Relaxed structures: CdS

In CdS, a fraction x of the S atoms was replaced by O. Every composition used one cell of 8 atoms with 4 of these sites, and the atoms and the lattice relaxed.

Cd4S3O (P-43m), relaxed in r2SCAN (VASP):
{"group": "P-43m", "cell": {"a": 5.68}, "sites": [["Cd", "4e", 0.2713, 0.2713, 0.7287], ["O", "1b", 0.5, 0.5, 0.5], ["S", "3d", 0, 0, 0.5]]}

Cd4S3O (P-43m), relaxed in PBEsol (VASP):
{"group": "P-43m", "cell": {"a": 5.639}, "sites": [["Cd", "4e", 0.2705, 0.2705, 0.7295], ["O", "1b", 0.5, 0.5, 0.5], ["S", "3d", 0, 0, 0.5]]}

Cd2SO (P-4m2), relaxed in r2SCAN (VASP):
{"group": "P-4m2", "cell": {"a": 3.926, "c": 5.315}, "sites": [["Cd", "2g", 0, 0.5, 0.2044], ["O", "1b", 0.5, 0.5, 0], ["S", "1d", 0, 0, 0.5]]}

Cd2SO (P-4m2), relaxed in PBEsol (VASP):
{"group": "P-4m2", "cell": {"a": 3.883, "c": 5.341}, "sites": [["Cd", "2g", 0, 0.5, 0.2065], ["O", "1b", 0.5, 0.5, 0], ["S", "1d", 0, 0, 0.5]]}

Cd4SO3 (P-43m), relaxed in r2SCAN (VASP):
{"group": "P-43m", "cell": {"a": 5.28}, "sites": [["Cd", "4e", 0.2711, 0.2711, 0.2711], ["O", "3c", 0, 0.5, 0.5], ["S", "1a", 0, 0, 0]]}

Cd4SO3 (P-43m), relaxed in PBEsol (VASP):
{"group": "P-43m", "cell": {"a": 5.253}, "sites": [["Cd", "4e", 0.2707, 0.2707, 0.2707], ["O", "3c", 0, 0.5, 0.5], ["S", "1a", 0, 0, 0]]}
